Relaxed structures: BaCu2InS4

One point defect at a time was put into BaCu2InS4: Ba vacancy; In-on-Ba antisite. The perfect cell has 32 atoms. Its lattice was held, and the atoms relaxed.

A neutral Ba vacancy in BaCu2InS4 (I-42m), 32-atom cell, relaxed in r2SCAN:
{"group": "I-4m2", "cell": {"a": 9.25, "c": 16.673}, "sites": [["Ba", "2b", 0, 0, 0.5], ["Ba", "2c", 0, 0.5, 0.25], ["Ba", "2d", 0, 0.5, 0.75], ["Cu", "16j", 0.2439, 0.2471, 0.8779], ["In", "4e", 0, 0, 0.2509], ["In", "4f", 0, 0.5, 0.0068], ["S", "8i", 0, 0.2089, 0.8416], ["S", "8i", 0, 0.2097, 0.3479], ["S", "8i", 0, 0.2841, 0.0955], ["S", "8i", 0, 0.2944, 0.5916]]}

A neutral Ba vacancy in BaCu2InS4 (I-42m), 32-atom cell, relaxed in PBEsol:
{"group": "I-4m2", "cell": {"a": 9.139, "c": 16.422}, "sites": [["Ba", "2b", 0, 0, 0.5], ["Ba", "2c", 0, 0.5, 0.25], ["Ba", "2d", 0, 0.5, 0.75], ["Cu", "16j", 0.2447, 0.2481, 0.8775], ["In", "4e", 0, 0, 0.251], ["In", "4f", 0, 0.5, 0.0072], ["S", "8i", 0, 0.2101, 0.8436], ["S", "8i", 0, 0.2116, 0.3496], ["S", "8i", 0, 0.2818, 0.0971], ["S", "8i", 0, 0.2929, 0.5932]]}

A neutral In-on-Ba antisite in BaCu2InS4 (I-42m), 32-atom cell, relaxed in r2SCAN:
{"group": "I-4m2", "cell": {"a": 9.25, "c": 16.673}, "sites": [["Ba", "2b", 0, 0, 0.5], ["Ba", "2c", 0, 0.5, 0.25], ["Ba", "2d", 0, 0.5, 0.75], ["Cu", "16j", 0.2439, 0.2533, 0.1227], ["In", "2a", 0, 0, 0], ["In", "4e", 0, 0, 0.2479], ["In", "4f", 0, 0.5, 0.5109], ["S", "8i", 0, 0.2033, 0.8495], ["S", "8i", 0, 0.2134, 0.3403], ["S", "8i", 0, 0.2713, 0.0725], ["S", "8i", 0, 0.2861, 0.5988]]}

A neutral In-on-Ba antisite in BaCu2InS4 (I-42m), 32-atom cell, relaxed in PBEsol:
{"group": "I-4m2", "cell": {"a": 9.139, "c": 16.422}, "sites": [["Ba", "2b", 0, 0, 0.5], ["Ba", "2c", 0, 0.5, 0.25], ["Ba", "2d", 0, 0.5, 0.75], ["Cu", "16j", 0.2433, 0.2552, 0.1231], ["In", "2a", 0, 0, 0], ["In", "4e", 0, 0, 0.2459], ["In", "4f", 0, 0.5, 0.5112], ["S", "8i", 0, 0.2051, 0.8535], ["S", "8i", 0, 0.2135, 0.3407], ["S", "8i", 0, 0.2715, 0.0746], ["S", "8i", 0, 0.284, 0.6012]]}
